Relaxed structures: Ta2NbN3

One point defect at a time was put into Ta2NbN3: N vacancy; Nb vacancy. The perfect cell has 36 atoms. Its lattice was held, and the atoms relaxed.

A neutral N vacancy in Ta2NbN3 (P-6), 36-atom cell, relaxed in PBEsol (Quantum ESPRESSO):
35
Lattice="2.5922 4.4898 -5.7893 2.5922 -4.4898 -5.7893 -5.1844 0 -5.7893" pbc="T T T"
Nb -0.007 0.013 -15.904
N -1.027 -1.232 -14.465
N 1.598 -0.266 -14.465
N -0.543 1.507 -14.428
Nb 0.001 0.003 -13.009
Ta -0.034 -2.992 -11.575
N -1.065 -1.244 -11.576
N 1.602 -0.227 -11.58
N -0.586 1.509 -11.571
Ta -2.597 -1.509 -10.109
Ta 2.597 -1.488 -10.143
Nb -0.002 0.002 -10.135
Ta -0.004 2.991 -10.133
Ta 0.021 -2.993 -8.671
N 2.051 -2.982 -8.736
N -1.017 -1.24 -8.676
N -3.597 -0.278 -8.675
N 1.591 -0.261 -8.699
Ta -2.612 1.496 -8.682
N -0.578 1.51 -8.681
Ta 2.61 1.497 -8.698
N 1.567 3.241 -8.699
Ta 2.58 -1.508 -7.258
Ta -2.591 -1.5 -7.22
Nb 0.004 -0.005 -7.24
Ta 0.005 3 -7.241
Ta 0.095 -2.986 -5.794
N -1.015 -1.277 -5.789
N -3.63 -0.266 -5.786
N 1.584 -0.316 -5.791
N -0.568 1.511 -5.798
Ta 2.567 1.493 -5.792
N 1.567 3.287 -5.791
Nb 0.004 -0.008 -4.354
Nb -0.013 0.01 -1.463
